Orthorhombic FePtPd2Ni4 from first principles

The starting structure is that of Ni3Fe (Pm-3m), with 1/2 of the Fe replaced by Pt and 1/3 of the Ni replaced by Pd in one ordered arrangement.

Method
The DFT code relaxed the cell in PBEsol, with the DFT code's soft PAW datasets, plane waves to 420 eV, Gaussian smearing of 0.1 eV. A copy was also relaxed with the machine-learned potential PET-OMat-S.

Computing times, on virtual CPUs of a shared Intel Xeon (Granite Rapids) server
Method | k-points | One run
PBEsol | 10×10×5 | 2.1 min on 8 CPUs
PET-OMat-S | n/a | under 1 s on 1 CPU
One run is the wall time to compute the 8-atom cell from scratch, at fixed geometry with those k-points, plus any analysis of its bands, orbitals and charges, which differs between methods.

The density of states is a broadened average over interpolated bands, and can be 20% or more from the value at the Fermi level itself. Bulk FePtPd2Ni4 was computed with parallel spins. At its relaxed geometry under PBEsol, the lower of two antiparallel starts ends within 15 meV per magnetic atom, so the true order is left open. The k-mesh alone can make changes of about 3% in the density of states, so its trend here is hardly resolved.

Structure
The crystal is orthorhombic (Pmm2). Its primitive cell in POSCAR format:
FePtPd2Ni4
1.0
0 -3.6932 0
0 0 3.711
-7.1604 0 0
Fe Ni Pd Pt
1 4 2 1
Direct
0 0 0.9889
0.5 0.5 0.9908
0.5 0 0.2318
0.5 0 0.7679
0 0.5 0.7681
0 0.5 0.2316
0.5 0.5 0.51
0 0 0.5109

Properties
Property | PBEsol | PET-OMat-S
Formation energy (eV/atom) | −0.030 | −0.049
Spin moment per atom (μB) | 0.79 | n/a
Volume per atom (Å³) | 12.27 | 12.75
Bulk modulus (GPa) | n/a | 186
Density of states at E_F (states/eV per atom) | 1.12 | n/a

It has no band gap in PBEsol.

Stability
At 0 K, PET-OMat-S finds no imaginary vibration in a supercell of 32 atoms.